Relaxed structures: ZrTi2O

Films of ZrTi2O with (100) faces were cut to different thicknesses. Each has the bulk's composition, and bare surfaces. Indices refer to the conventional cell of the ordered crystal (Cmmm). The in-plane lattice was held at the bulk's, and all atoms relaxed.

ZrTi2O (Cmmm), relaxed in PBE:
{"group": "Cmmm", "cell": {"a": 4.674, "b": 8.426, "c": 3.037}, "sites": [["O", "2b", 0, 0.5, 0], ["Ti", "4j", 0, 0.3294, 0.5], ["Zr", "2a", 0, 0, 0]]}

The (100) surface of ZrTi2O (Cmmm), 4.7 Å film, relaxed in PBE:
8
Lattice="8.4262 0 0 0 3.037 0 0 0 15.3375" pbc="T T F"
O 0 0 6.36
Zr 4.213 0 6.609
Ti 1.4 1.519 6.552
Ti 7.026 1.519 6.552
Zr 0 0 8.728
Ti 2.813 1.519 8.786
Ti 5.614 1.519 8.786
O 4.213 0 8.977

The (100) surface of ZrTi2O (Cmmm), 7.0 Å film, relaxed in PBE:
12
Lattice="8.4262 0 0 0 3.037 0 0 0 17.675" pbc="T T F"
O 0 0 6.371
Zr 4.213 0 6.569
Ti 1.393 1.519 6.555
Ti 7.034 1.519 6.555
Zr 0 0 8.837
O 4.213 0 8.837
Ti 2.758 1.519 8.837
Ti 5.669 1.519 8.837
Zr 4.213 0 11.106
Ti 1.393 1.519 11.12
Ti 7.034 1.519 11.12
O 0 0 11.304

The (100) surface of ZrTi2O (Cmmm), 9.3 Å film, relaxed in PBE:
16
Lattice="8.4262 0 0 0 3.037 0 0 0 20.0125" pbc="T T F"
O 0 0 6.371
Zr 4.213 0 6.56
Ti 1.391 1.519 6.57
Ti 7.036 1.519 6.57
O 4.213 0 8.834
Ti 2.759 1.519 8.823
Ti 5.667 1.519 8.823
Zr 0 0 8.856
O 0 0 11.179
Zr 4.213 0 11.157
Ti 1.454 1.519 11.189
Ti 6.972 1.519 11.189
Ti 2.822 1.519 13.443
Ti 5.604 1.519 13.443
Zr 0 0 13.453
O 4.213 0 13.641

The (100) surface of ZrTi2O (Cmmm), 11.7 Å film, relaxed in PBE:
20
Lattice="8.4262 0 0 0 3.037 0 0 0 22.35" pbc="T T F"
O 0 0 6.372
Zr 4.213 0 6.56
Ti 1.396 1.519 6.567
Ti 7.031 1.519 6.567
Zr 0 0 8.85
O 4.213 0 8.833
Ti 2.762 1.519 8.835
Ti 5.665 1.519 8.835
O 0 0 11.175
Zr 4.213 0 11.175
Ti 1.444 1.519 11.175
Ti 6.982 1.519 11.175
Zr 0 0 13.5
O 4.213 0 13.517
Ti 2.762 1.519 13.515
Ti 5.665 1.519 13.515
Zr 4.213 0 15.79
Ti 1.396 1.519 15.783
Ti 7.031 1.519 15.783
O 0 0 15.978
